Crystal record: TmFe6Au3Al (R-3c)

The starting structure is that of HoAu3Al7 (R-3c), with Ho replaced by Tm, and the Al on one of its sites replaced by Fe.

Method
VASP relaxed the atoms and the lattice in PBE, with PBE PAW potentials (Al, Fe_pv, Tm_3, Au), a 520 eV cutoff, Gaussian smearing of 0.1 eV and 4×4×4 k-points along the computed cell's own vectors. The spins are collinear and spin–orbit coupling is left out, so no moment has an orbital part. An atom's moment is the part within a sphere round it, so the atoms' moments needn't add up to the cell's. In a test, such moments on V to Ni lay typically 0.2 to 0.4 μB from measured ordered moments. In a test, a search of spin orders like the one below ended with antiparallel spins for three in four known antiferromagnets, and with parallel ones for seven in eight ferromagnets.

Computing times, on virtual CPUs of a shared server
Method | k-points | Work | Runs | Total CPU time
PBE (VASP) | 4×4×4 | 1 cell of 22 atoms, relaxed | 5 | 5.7 h
A total includes any relaxation, mostly from another method's geometry, and further runs for band edges, spin states, other properties or references, whose cells and meshes can differ.

A machine-learned potential finds that the relaxed structure, once disturbed, distorts and gains about 110 meV per atom or more. The 4f electrons of Tm are frozen in the core, as in Tm³⁺, so no computed moment includes theirs. By Hund's rules the free ion has 7 μB, from spin and orbit together, and a crystal's field can lower that. The PBE formation energy is against the pure elements, each relaxed by the same method, and has no fitted corrections. In a test on known compounds, such values lay typically 0.05 eV per atom from measured enthalpies, and over 0.18 in one case of ten.

Structure
The crystal is trigonal (R-3c). Its 22-atom cell in JSON:
{"lattice_angstrom": [[3.7466, 2.1631, 7.5951], [-3.7466, 2.1631, 7.5951], [0.0, -4.3262, 7.5951]], "species": ["Al", "Al", "Fe", "Fe", "Fe", "Fe", "Fe", "Fe", "Fe", "Fe", "Fe", "Fe", "Fe", "Fe", "Tm", "Tm", "Au", "Au", "Au", "Au", "Au", "Au"], "fractional": [[0.75, 0.75, 0.75], [0.25, 0.25, 0.25], [0.9643, 0.1432, 0.3358], [0.3358, 0.9643, 0.1432], [0.1432, 0.3358, 0.9643], [0.5357, 0.1642, 0.3568], [0.3568, 0.5357, 0.1642], [0.1642, 0.3568, 0.5357], [0.0357, 0.8568, 0.6642], [0.6642, 0.0357, 0.8568], [0.8358, 0.6432, 0.4643], [0.6432, 0.4643, 0.8358], [0.4643, 0.8358, 0.6432], [0.8568, 0.6642, 0.0357], [0.0, 0.0, 0.0], [0.5, 0.5, 0.5], [0.25, 0.5943, 0.9057], [0.9057, 0.25, 0.5943], [0.5943, 0.9057, 0.25], [0.75, 0.4057, 0.0943], [0.0943, 0.75, 0.4057], [0.4057, 0.0943, 0.75]]}

Spin moments in μB, without the 4f electrons of Tm, in the same order of atoms:
PBE: −0.06 −0.06 2.58 2.58 2.58 2.58 2.58 2.58 2.58 2.58 2.58 2.58 2.58 2.58 −0.21 −0.21 0.04 0.04 0.04 0.04 0.04 0.04

Results
Net spin moment of the 22-atom cell, without the 4f electrons of Tm: PBE gives 30.53 μB
Formation energy: PBE gives 0.091 eV/atom
Volume: PBE gives 16.79 Å³ per atom

In PBE the state given has parallel spins, and no gap or one of under 0.1 eV. Its spins started with sizes of 3 μB on Fe. The crystal was first relaxed from a start with parallel spins, and two other patterns of signs were then tried at that geometry. The first state is the one given. The nearest other had antiparallel spins that cancel, and lay 47 meV per atom of Fe above it. An order that wasn't tried may lie lower. The relaxation kept the symmetry of the atoms and their starting spins. Any distortions of under 0.02 Å were then averaged out.

As the formation energy is positive, the crystal is unstable against its elements in this method.